Orthorhombic HfV2N from first principles

This crystal was modelled from HfZr2N (Cmc21) by replacing Zr by Ti, then replacing Ti by V.

r2SCAN: meta-GGA DFT (VASP), gave the structure
PBEsol: plane-wave DFT (VASP), relaxed for itself
MACE-MPA-0: machine-learned potential, relaxed for itself

Computing times, on virtual CPUs of a shared Intel Xeon server
Method | k-points | One run
r2SCAN (VASP) | 11×7×11 | not given
PBEsol (VASP) | 11×7×11 | not given
MACE-MPA-0 | n/a | under 1 s on 1 CPU
PBEsol+DMFT (w2dynamics) | 12×8×12 | 11 min on 8 CPUs
One run is the wall time to compute the 8-atom cell from scratch, at fixed geometry with those k-points, plus any analysis of its bands, orbitals and charges, which differs between methods. DMFT's k-points and times are for primitive cells, which can have fewer atoms, and one run covers its bands and all the iterations of its loop.

The density of states is a broadened average over interpolated bands, and can be 20% or more from the value at the Fermi level itself.

Property | r2SCAN | PBEsol | MACE-MPA-0
Formation energy (eV/atom) | −0.816 | −0.814 | −0.772
Volume per atom (Å³) | 13.27 | 12.98 | 13.33
Bulk modulus (GPa) | n/a | n/a | 180
Density of states at E_F (states/eV per atom) | 0.75 | 0.84 | n/a

It has no band gap in r2SCAN, and the states at the Fermi level are mainly V d. Dynamical mean-field theory (PBEsol+DMFT in w2dynamics; U = 5.8 eV and J = 0.64 eV on V d; a static U of 6 eV on N p) describes the paramagnet at 600 K. Such results depend on U and J, and some true Mott insulators stay metals. The paramagnet is a Fermi liquid. It has a mass enhancement of 1.4 and no large unscreened d moment.

At 0 K, MACE-MPA-0 finds no imaginary vibration in a supercell of 64 atoms.

data_HfV2N
_symmetry_space_group_name_H-M 'Cmc21'
_symmetry_Int_Tables_number 36
_cell_length_a 3.097
_cell_length_b 14.082
_cell_length_c 4.867
_cell_angle_alpha 90
_cell_angle_beta 90
_cell_angle_gamma 90
loop_
_atom_site_label
_atom_site_fract_x
_atom_site_fract_y
_atom_site_fract_z
N1 0 0.3267 0.2696
V1 0 0.2307 0.5455
V2 0 0.5798 0.4787
Hf1 0 0.0869 0.9938